Crystal record: CaPrMnO4 (Aem2)

The starting structure is that of SrLaVO4 (Aem2), with La replaced by Pr, V replaced by Mn, and Sr replaced by Ca.

Method
VASP relaxed the atoms and the lattice in PBE+U, with PBE PAW potentials (O, Ca_pv, Mn_pv, Pr_3), a 520 eV cutoff, Gaussian smearing of 0.05 eV, U = 3.9 eV on Mn d and 4×5×5 k-points along the computed cell's own vectors. r2SCAN was run once at that geometry, with no U, from the same starting spins. The spins are collinear and spin–orbit coupling is left out, so no moment has an orbital part. An atom's moment is the part within a sphere round it, so the atoms' moments needn't add up to the cell's. In a test, such moments on V to Ni lay typically 0.2 to 0.4 μB from measured ordered moments. In a test, a search of spin orders like the one below ended with antiparallel spins for three in four known antiferromagnets, and with parallel ones for seven in eight ferromagnets.

Computing times, on virtual CPUs of a shared server
Method | k-points | Work | Runs | Total CPU time
PBE+U (VASP) | 4×5×5 | 1 cell of 14 atoms, relaxed | 8 | 2.8 h
r2SCAN (VASP) | 4×5×5 | 1 cell of 14 atoms, fixed geometry | 1 | 23 min
A total includes any relaxation, mostly from another method's geometry, and further runs for band edges, spin states, other properties or references, whose cells and meshes can differ.

The 4f electrons of Pr are frozen in the core, as in Pr³⁺, so no computed moment includes theirs. By Hund's rules the free ion has 3.2 μB, from spin and orbit together, and a crystal's field can lower that. In a metal, r2SCAN tends to overstate moments. The PBE+U formation energy is against the pure elements, each relaxed by the same method but with no U on Mn. It includes the fitted corrections of Wang et al. (2021) that the Materials Project uses: −0.687 eV for each O and −1.668 eV for each Mn. In a test on known compounds, such values lay typically 0.05 eV per atom from measured enthalpies, and over 0.18 in one case of ten. It doesn't show whether the crystal is stable against other compounds.

Structure
The crystal is orthorhombic, Aem2 (No. 39), with a = 5.583 Å, b = 5.402 Å, c = 12.287 Å. These and the sites are of the conventional cell, and the computed one has 14 atoms.

Element | Site | Position | Spin moment in PBE+U, without the 4f electrons of Pr (μB) | Spin moment in r2SCAN, without the 4f electrons of Pr (μB)
O | 4c | 0.6897, 1/4, 0.4244 | 0.00 | 0.01
O | 4c | 0.1853, 1/4, 0.5762 | 0.01 | 0.03
O | 4b | 1/2, 0, 0.2343 | −0.03 | 0.02
O | 4a | 0, 0, 0.2701 | −0.02 | 0.03
Ca | 4c | 0.2299, 1/4, 0.1068 | 0.01 | 0.01
Mn | 4c | 0.2497, 1/4, 0.7439 | 3.91 | 3.74
Pr | 4c | 0.2656, 1/4, 0.3942 | 0.01 | 0.01

Results
Property | Method and value
Net spin moment of the 14-atom cell, without the 4f electrons of Pr | PBE+U gives 8.00 μB, r2SCAN gives 7.99 μB
Formation energy | PBE+U gives −3.005 eV/atom
Volume | PBE+U gives 13.24 Å³ per atom

In PBE+U the state given has parallel spins, and no gap or one of under 0.1 eV. Its spins started with sizes of 5 μB on Mn. The crystal was first relaxed from a start with parallel spins, and two other patterns of signs were then tried at that geometry. The first state is the one given. The nearest other had antiparallel spins that cancel, and lay 1 meV per atom of Mn above it. So small a difference leaves the true order open. The relaxation kept the symmetry of the atoms and their starting spins. Any distortions of under 0.02 Å were then averaged out.